Computed properties of MgScCu (I4mm)

MgScCu was derived from MgScNi (I4mm) by replacing Ni by Cu.

The geometry is from r2SCAN (500 eV cutoff) under symmetry constraints. Values from the hybrid HSE06 follow a separate relaxation.

Computing times, on virtual CPUs of a shared AMD EPYC server
Method | k-points | One run
r2SCAN | 11×11×11 | 26 s on 1 CPU
r2SCAN+rVV10 | 11×11×11 | 21 s on 1 CPU
HSE06 | 9×9×9 | 32 s on 4 CPUs
One run is the wall time to compute the 3-atom cell from scratch, at fixed geometry with those k-points, plus any analysis of its bands, orbitals and charges, which differs between methods.

The plasma energy is the unscreened one, from the bands' slopes on the Fermi surface, which was sampled on a fine grid of its own, and not on the k-mesh. It is not the plasmon's energy, which is shifted by transitions between bands. Among metals that have been measured, Drude fits to optical data mostly come within 10% of such values for simple and noble metals. They are up to about 40% lower for transition metals and their compounds, and lower still for strongly correlated ones. The mean over directions is a root mean square. The resistivity is only the part that phonons cause in a perfect, ordered crystal, by the Boltzmann equation with harmonic phonons and no thermal expansion. In tests, half of 74 compounds measured 1.1 to 2 times r2SCAN's value, or 1.2 to 2.1 times PBEsol's, in part from their defects. A quarter measured more, carbides often several times as much, and a few about a third less than was computed. The mean over directions is the inverse of the mean conductivity, and is near a polycrystal's value. HSE06 tends to make a metal's bands too wide and its moments too large, so a GGA is often nearer to measurement.

data_MgScCu
_symmetry_space_group_name_H-M 'I4mm'
_symmetry_Int_Tables_number 107
_cell_length_a 3.168
_cell_length_b 3.168
_cell_length_c 11.197
_cell_angle_alpha 90
_cell_angle_beta 90
_cell_angle_gamma 90
loop_
_atom_site_label
_atom_site_fract_x
_atom_site_fract_y
_atom_site_fract_z
Mg1 0 0 0.7216
Sc1 0 0 0.005
Cu1 0 0 0.3629

Property | Method and value
Formation energy (eV/atom) | r2SCAN gives −0.131, HSE06 gives −0.127
Volume per atom (Å³) | r2SCAN gives 18.73, HSE06 gives 19.12
Resistivity from phonons at 300 K (mean over directions), in μΩ cm | r2SCAN gives 17.2
Drude plasma energy (mean over directions), in eV | r2SCAN gives 5.43

It has no band gap in r2SCAN. It has none in HSE06 either.

At 0 K, r2SCAN finds no imaginary vibration in a supercell of 192 atoms.